Relaxed structures: GeBi3SbTe7

In GeBi3SbTe7, one Te atom in 21 (site 6 of 7) was replaced by Se or I. All runs used one cell of 36 atoms, in which the atoms and the lattice relaxed.

GeBi3SbTe7 (P3m1), relaxed in rev-vdW-DF2 (VASP):
{"group": "P3m1", "cell": {"a": 4.37, "c": 23.774}, "sites": [["Bi", "1b", "1/3", "2/3", 0.4117], ["Bi", "1c", "2/3", "1/3", 0.5853], ["Bi", "1c", "2/3", "1/3", 0.8454], ["Ge", "1a", 0, 0, 0.0032], ["Sb", "1b", "1/3", "2/3", 0.1559], ["Te", "1a", 0, 0, 0.2271], ["Te", "1a", 0, 0, 0.4983], ["Te", "1a", 0, 0, 0.7709], ["Te", "1b", "1/3", "2/3", 0.6597], ["Te", "1b", "1/3", "2/3", 0.9331], ["Te", "1c", "2/3", "1/3", 0.0726], ["Te", "1c", "2/3", "1/3", 0.337]]}

Se substituting for Te (site 6 of 7) in GeBi3SbTe7 (P3m1), 1 in 21, relaxed in rev-vdW-DF2 (VASP):
{"group": "P31m", "cell": {"a": 7.549, "c": 23.717}, "sites": [["Bi", "1a", 0, 0, 0.4134], ["Bi", "2b", "1/3", "2/3", 0.4128], ["Bi", "3c", 0, 0.3258, 0.5876], ["Bi", "3c", 0, 0.335, 0.8436], ["Ge", "3c", 0, 0.6672, 0.0022], ["Sb", "1a", 0, 0, 0.1558], ["Sb", "2b", "1/3", "2/3", 0.1558], ["Se", "1a", 0, 0, 0.6529], ["Te", "1a", 0, 0, 0.9318], ["Te", "2b", "1/3", "2/3", 0.6613], ["Te", "2b", "1/3", "2/3", 0.9324], ["Te", "3c", 0, 0.332, 0.3379], ["Te", "3c", 0, 0.3335, 0.0723], ["Te", "3c", 0, 0.6625, 0.5004], ["Te", "3c", 0, 0.6666, 0.2275], ["Te", "3c", 0, 0.6699, 0.7689]]}

I substituting for Te (site 6 of 7) in GeBi3SbTe7 (P3m1), 1 in 21, relaxed in rev-vdW-DF2 (VASP):
{"group": "P31m", "cell": {"a": 7.634, "c": 23.612}, "sites": [["Bi", "1a", 0, 0, 0.5956], ["Bi", "2b", "1/3", "2/3", 0.5906], ["Bi", "3c", 0, 0.6461, 0.4198], ["Bi", "3c", 0, 0.6669, 0.1513], ["Ge", "3c", 0, 0.3327, 0.9947], ["I", "1a", 0, 0, 0.3425], ["Sb", "1a", 0, 0, 0.8442], ["Sb", "2b", "1/3", "2/3", 0.8439], ["Te", "1a", 0, 0, 0.064], ["Te", "2b", "1/3", "2/3", 0.0643], ["Te", "2b", "1/3", "2/3", 0.3425], ["Te", "3c", 0, 0.3313, 0.5023], ["Te", "3c", 0, 0.3324, 0.773], ["Te", "3c", 0, 0.3355, 0.2251], ["Te", "3c", 0, 0.6638, 0.6653], ["Te", "3c", 0, 0.6659, 0.9256]]}
